Relaxed structures: GeSe

In a sheet of GeSe, one Ge atom in 16 was replaced by Cu, Sb or Pb. All runs used one cell of 32 atoms, in which the atoms and the in-plane lattice relaxed.

Cu substituting for Ge in a sheet of GeSe, 1 in 16, relaxed in PBEsol:
32
Lattice="-7.7638 8.1711 0 -7.7638 -8.1711 0 0 0 15.7767" pbc="T T F"
Se -12.616 2.054 6.318
Se -4.852 -2.177 6.544
Se -8.695 -6.268 6.564
Se -12.616 -2.219 6.616
Se -8.73 -2.162 6.63
Se -8.774 1.903 6.564
Se -4.852 1.935 6.604
Se -8.738 6.009 6.63
Ge -6.736 -4.451 6.693
Ge -10.733 3.72 6.693
Ge -10.672 -4.444 6.782
Ge -14.558 -0.354 6.807
Ge -10.674 -0.354 6.807
Ge -6.836 -0.357 6.756
Ge -2.869 -0.357 6.756
Ge -6.796 3.727 6.782
Cu -12.616 0.953 8.36
Ge -4.852 -2.389 9.035
Ge -8.666 -6.482 9.059
Ge -12.616 -2.38 9.099
Ge -8.679 -2.44 9.116
Ge -8.803 1.689 9.059
Ge -4.852 1.697 9.081
Ge -8.789 5.731 9.116
Se -6.748 -4.215 9.181
Se -6.81 -0.112 9.232
Se -2.895 -0.112 9.232
Se -10.72 3.956 9.181
Se -10.651 -4.223 9.261
Se -14.534 -0.111 9.305
Se -10.698 -0.111 9.305
Se -6.817 3.948 9.261

Sb substituting for Ge in a sheet of GeSe, 1 in 16, spin-polarized, relaxed in PBEsol:
32
Lattice="-7.8982 8.221 0 -7.8982 -8.221 0 0 0 15.7767" pbc="T T F"
Se -8.872 -2.177 6.517
Se -4.936 1.939 6.547
Se -8.899 6.044 6.517
Se -8.874 -6.298 6.584
Se -12.835 -2.196 6.574
Se -4.936 -2.185 6.563
Se -8.897 1.923 6.584
Ge -10.851 -4.503 6.699
Ge -6.949 -4.452 6.748
Ge -6.902 -0.379 6.676
Ge -2.971 -0.379 6.676
Se -12.835 1.938 6.682
Ge -6.92 3.718 6.699
Ge -10.822 3.769 6.748
Ge -14.82 -0.409 6.751
Ge -10.849 -0.409 6.751
Ge -12.835 -2.467 9.047
Ge -4.936 -2.451 9.041
Ge -8.923 -2.393 9.011
Ge -4.936 1.671 9.024
Ge -8.848 5.828 9.011
Ge -8.912 -6.587 9.058
Ge -8.859 1.634 9.058
Se -6.895 -4.27 9.228
Se -10.85 -4.229 9.175
Se -14.94 -0.278 9.243
Se -10.729 -0.278 9.243
Se -6.893 -0.137 9.16
Se -2.98 -0.137 9.16
Se -10.876 3.952 9.228
Se -6.92 3.992 9.175
Sb -12.835 1.758 9.254

Pb substituting for Ge in a sheet of GeSe, 1 in 16, relaxed in PBEsol:
32
Lattice="-7.9281 8.2269 0 -7.9281 -8.2269 0 0 0 15.7767" pbc="T T F"
Se -4.955 -2.195 6.531
Se -8.927 -6.303 6.581
Se -12.883 -2.163 6.612
Se -8.919 -2.184 6.55
Se -12.883 1.922 6.614
Se -8.911 1.924 6.581
Se -4.955 1.943 6.559
Se -8.92 6.043 6.55
Ge -10.896 -4.51 6.707
Ge -6.926 -4.534 6.687
Ge -6.941 -0.419 6.681
Ge -2.97 -0.419 6.681
Ge -10.913 3.693 6.687
Ge -6.942 3.717 6.707
Ge -14.864 -0.383 6.758
Ge -10.902 -0.383 6.758
Ge -8.948 -2.429 9.03
Ge -4.955 -2.432 9.007
Ge -4.955 1.665 9.031
Ge -8.89 5.798 9.03
Ge -8.968 -6.589 9.055
Ge -12.883 -2.463 9.079
Ge -8.87 1.638 9.055
Se -10.906 -4.234 9.187
Se -6.961 -4.188 9.157
Se -15.011 -0.224 9.243
Se -10.756 -0.224 9.243
Se -6.911 -0.137 9.164
Se -2.999 -0.137 9.164
Se -10.877 4.039 9.157
Se -6.932 3.993 9.187
Pb -12.883 1.724 9.392
